Relaxed structures: Y3Ni2CuAl3

In Y3Ni2CuAl3, every Ni atom was replaced by Ir, Pt or Au. Each began in the structure of Y3Ni2CuAl3, and the atoms and the lattice relaxed within its symmetry.

Y3Ni2CuAl3 (P-62m), relaxed in r2SCAN+rVV10:
{"group": "P-62m", "cell": {"a": 7.004, "c": 3.845}, "sites": [["Al", "3g", 0, 0.2392, 0.5], ["Cu", "1a", 0, 0, 0], ["Ni", "2d", "1/3", "2/3", 0.5], ["Y", "3f", 0, 0.5804, 0]]}

Y3Ir2CuAl3 (P-62m), relaxed in PBEsol:
{"group": "P-62m", "cell": {"a": 6.899, "c": 4.032}, "sites": [["Al", "3g", 0, 0.2405, 0.5], ["Cu", "1a", 0, 0, 0], ["Ir", "2d", "1/3", "2/3", 0.5], ["Y", "3f", 0, 0.5857, 0]]}

Y3Ir2CuAl3 (P-62m), relaxed in r2SCAN+rVV10:
{"group": "P-62m", "cell": {"a": 6.919, "c": 4.058}, "sites": [["Al", "3g", 0, 0.2389, 0.5], ["Cu", "1a", 0, 0, 0], ["Ir", "2d", "1/3", "2/3", 0.5], ["Y", "3f", 0, 0.5855, 0]]}

Y3Pt2CuAl3 (P-62m), relaxed in PBEsol:
{"group": "P-62m", "cell": {"a": 7.12, "c": 3.893}, "sites": [["Al", "3g", 0, 0.2395, 0.5], ["Cu", "1a", 0, 0, 0], ["Pt", "2d", "1/3", "2/3", 0.5], ["Y", "3f", 0, 0.5873, 0]]}

Y3Pt2CuAl3 (P-62m), relaxed in r2SCAN+rVV10:
{"group": "P-62m", "cell": {"a": 7.163, "c": 3.898}, "sites": [["Al", "3g", 0, 0.2366, 0.5], ["Cu", "1a", 0, 0, 0], ["Pt", "2d", "1/3", "2/3", 0.5], ["Y", "3f", 0, 0.5863, 0]]}

Y3Au2CuAl3 (P-62m), relaxed in PBEsol:
{"group": "P-62m", "cell": {"a": 7.289, "c": 3.865}, "sites": [["Al", "3g", 0, 0.2344, 0.5], ["Au", "2d", "1/3", "2/3", 0.5], ["Cu", "1a", 0, 0, 0], ["Y", "3f", 0, 0.5932, 0]]}

Y3Au2CuAl3 (P-62m), relaxed in r2SCAN+rVV10:
{"group": "P-62m", "cell": {"a": 7.324, "c": 3.883}, "sites": [["Al", "3g", 0, 0.2318, 0.5], ["Au", "2d", "1/3", "2/3", 0.5], ["Cu", "1a", 0, 0, 0], ["Y", "3f", 0, 0.5924, 0]]}

Y3Ir2CuAl3 (P-62m), held on the lattice of Y3Ni2CuAl3, relaxed in r2SCAN:
{"group": "P-62m", "cell": {"a": 7.026, "c": 3.855}, "sites": [["Al", "3g", 0, 0.2404, 0.5], ["Cu", "1a", 0, 0, 0], ["Ir", "2d", "1/3", "2/3", 0.5], ["Y", "3f", 0, 0.5868, 0]]}

Y3Ir2CuAl3 (P-62m), held on the lattice of Y3Ni2CuAl3, relaxed in PBEsol:
{"group": "P-62m", "cell": {"a": 6.961, "c": 3.834}, "sites": [["Al", "3g", 0, 0.2423, 0.5], ["Cu", "1a", 0, 0, 0], ["Ir", "2d", "1/3", "2/3", 0.5], ["Y", "3f", 0, 0.5872, 0]]}

Y3Ir2CuAl3 (P-62m), held on the lattice of Y3Ni2CuAl3, relaxed in r2SCAN+rVV10:
{"group": "P-62m", "cell": {"a": 7.004, "c": 3.845}, "sites": [["Al", "3g", 0, 0.2404, 0.5], ["Cu", "1a", 0, 0, 0], ["Ir", "2d", "1/3", "2/3", 0.5], ["Y", "3f", 0, 0.5868, 0]]}
